Relaxed structures: ScPd6Sb

In ScPd6Sb, one Sb atom in 4 was replaced by Ga, Ge or As. All runs used one cell of 32 atoms, in which the atoms and the lattice relaxed.

ScPd6Sb (P4/mmm), relaxed in HSE06:
{"group": "P4/mmm", "cell": {"a": 5.621, "c": 4.015}, "sites": [["Pd", "2f", 0, 0.5, 0], ["Pd", "4k", 0.2475, 0.2475, 0.5], ["Sb", "1c", 0.5, 0.5, 0], ["Sc", "1a", 0, 0, 0]]}

Ga substituting for Sb in ScPd6Sb (P4/mmm), 1 in 4, relaxed in r2SCAN:
{"group": "I4/mmm", "cell": {"a": 11.206, "c": 8.017}, "sites": [["Ga", "2a", 0, 0, 0], ["Pd", "8i", 0, 0.246, 0], ["Pd", "8j", 0, 0.2495, 0.5], ["Pd", "16k", 0.1263, 0.3737, 0.25], ["Pd", "16m", 0.1248, 0.1248, 0.2478], ["Sb", "2b", 0, 0, 0.5], ["Sb", "4c", 0, 0.5, 0], ["Sc", "8h", 0.2498, 0.2498, 0.5]]}

Ga substituting for Sb in ScPd6Sb (P4/mmm), 1 in 4, relaxed in PBEsol:
{"group": "I4/mmm", "cell": {"a": 11.127, "c": 7.947}, "sites": [["Ga", "2a", 0, 0, 0], ["Pd", "8i", 0, 0.2464, 0], ["Pd", "8j", 0, 0.2496, 0.5], ["Pd", "16k", 0.1263, 0.3737, 0.25], ["Pd", "16m", 0.1248, 0.1248, 0.2478], ["Sb", "2b", 0, 0, 0.5], ["Sb", "4c", 0, 0.5, 0], ["Sc", "8h", 0.2498, 0.2498, 0.5]]}

Ga substituting for Sb in ScPd6Sb (P4/mmm), 1 in 4, relaxed in HSE06:
{"group": "I4/mmm", "cell": {"a": 11.197, "c": 8.017}, "sites": [["Ga", "2b", 0, 0, 0.5], ["Pd", "8i", 0, 0.2496, 0], ["Pd", "8j", 0, 0.2468, 0.5], ["Pd", "16k", 0.1258, 0.3742, 0.25], ["Pd", "16m", 0.1247, 0.1247, 0.2516], ["Sb", "2a", 0, 0, 0], ["Sb", "4c", 0, 0.5, 0], ["Sc", "8h", 0.2499, 0.2499, 0]]}

Ge substituting for Sb in ScPd6Sb (P4/mmm), 1 in 4, relaxed in r2SCAN:
{"group": "I4/mmm", "cell": {"a": 11.203, "c": 8.028}, "sites": [["Ge", "2a", 0, 0, 0], ["Pd", "8i", 0, 0.2449, 0], ["Pd", "8j", 0, 0.2497, 0.5], ["Pd", "16k", 0.1266, 0.3734, 0.25], ["Pd", "16m", 0.1252, 0.1252, 0.2483], ["Sb", "2b", 0, 0, 0.5], ["Sb", "4c", 0, 0.5, 0], ["Sc", "8h", 0.2495, 0.2495, 0.5]]}

Ge substituting for Sb in ScPd6Sb (P4/mmm), 1 in 4, relaxed in PBEsol:
{"group": "I4/mmm", "cell": {"a": 11.126, "c": 7.954}, "sites": [["Ge", "2a", 0, 0, 0], ["Pd", "8i", 0, 0.2456, 0], ["Pd", "8j", 0, 0.2495, 0.5], ["Pd", "16k", 0.1265, 0.3735, 0.25], ["Pd", "16m", 0.1252, 0.1252, 0.248], ["Sb", "2b", 0, 0, 0.5], ["Sb", "4c", 0, 0.5, 0], ["Sc", "8h", 0.2495, 0.2495, 0.5]]}

Ge substituting for Sb in ScPd6Sb (P4/mmm), 1 in 4, relaxed in HSE06:
{"group": "I4/mmm", "cell": {"a": 11.19, "c": 8.027}, "sites": [["Ge", "2a", 0, 0, 0], ["Pd", "8i", 0, 0.245, 0], ["Pd", "8j", 0, 0.2498, 0.5], ["Pd", "16k", 0.1261, 0.3739, 0.25], ["Pd", "16m", 0.1249, 0.1249, 0.2487], ["Sb", "2b", 0, 0, 0.5], ["Sb", "4c", 0, 0.5, 0], ["Sc", "8h", 0.2496, 0.2496, 0.5]]}

As substituting for Sb in ScPd6Sb (P4/mmm), 1 in 4, relaxed in r2SCAN:
{"group": "I4/mmm", "cell": {"a": 11.219, "c": 8.023}, "sites": [["As", "2a", 0, 0, 0], ["Pd", "8i", 0, 0.2471, 0], ["Pd", "8j", 0, 0.2494, 0.5], ["Pd", "16k", 0.1267, 0.3733, 0.25], ["Pd", "16m", 0.1259, 0.1259, 0.2488], ["Sb", "2b", 0, 0, 0.5], ["Sb", "4c", 0, 0.5, 0], ["Sc", "8h", 0.2493, 0.2493, 0.5]]}

As substituting for Sb in ScPd6Sb (P4/mmm), 1 in 4, relaxed in PBEsol:
{"group": "I4/mmm", "cell": {"a": 11.141, "c": 7.945}, "sites": [["As", "2a", 0, 0, 0], ["Pd", "8i", 0, 0.2474, 0], ["Pd", "8j", 0, 0.2492, 0.5], ["Pd", "16k", 0.1267, 0.3733, 0.25], ["Pd", "16m", 0.1257, 0.1257, 0.2481], ["Sb", "2b", 0, 0, 0.5], ["Sb", "4c", 0, 0.5, 0], ["Sc", "8h", 0.2493, 0.2493, 0.5]]}

As substituting for Sb in ScPd6Sb (P4/mmm), 1 in 4, relaxed in HSE06:
{"group": "I4/mmm", "cell": {"a": 11.208, "c": 8.013}, "sites": [["As", "2a", 0, 0, 0], ["Pd", "8i", 0, 0.2474, 0], ["Pd", "8j", 0, 0.2494, 0.5], ["Pd", "16k", 0.1263, 0.3737, 0.25], ["Pd", "16m", 0.1255, 0.1255, 0.2489], ["Sb", "2b", 0, 0, 0.5], ["Sb", "4c", 0, 0.5, 0], ["Sc", "8h", 0.2494, 0.2494, 0.5]]}
